Relaxed structures: LaYAl2O6

In LaYAl2O6, every Y atom was replaced by Sc, Ti or Bi. Each began in the structure of LaYAl2O6, and the atoms and the lattice relaxed within its symmetry.

LaTiAl2O6 (Imm2), spin-polarized, unstable to distortion according to a learned potential, relaxed in PBEsol (VASP):
{"group": "Imm2", "cell": {"a": 5.345, "b": 7.328, "c": 5.161}, "sites": [["Al", "4d", 0, 0.2536, 0.4999], ["La", "2b", 0, 0.5, 0.9931], ["O", "2a", 0, 0, 0.6426], ["O", "2b", 0, 0.5, 0.4287], ["O", "8e", 0.2266, 0.1927, 0.2262], ["Ti", "2a", 0, 0, 0.0311]]}

LaTiAl2O6 (Imm2), held on the lattice of LaYAl2O6, spin-polarized, relaxed in r2SCAN (VASP):
{"group": "Imm2", "cell": {"a": 5.297, "b": 7.482, "c": 5.318}, "sites": [["Al", "4d", 0, 0.2567, 0.4987], ["La", "2b", 0, 0.5, 0.9951], ["O", "2a", 0, 0, 0.6428], ["O", "2b", 0, 0.5, 0.424], ["O", "8e", 0.2299, 0.1926, 0.228], ["Ti", "2a", 0, 0, 0.0288]]}

LaTiAl2O6 (Imm2), held on the lattice of LaYAl2O6, spin-polarized, relaxed in PBEsol (VASP):
{"group": "Imm2", "cell": {"a": 5.284, "b": 7.464, "c": 5.311}, "sites": [["Al", "4d", 0, 0.2559, 0.4991], ["La", "2b", 0, 0.5, 0.9943], ["O", "2a", 0, 0, 0.6443], ["O", "2b", 0, 0.5, 0.4228], ["O", "8e", 0.2289, 0.1909, 0.2272], ["Ti", "2a", 0, 0, 0.0314]]}
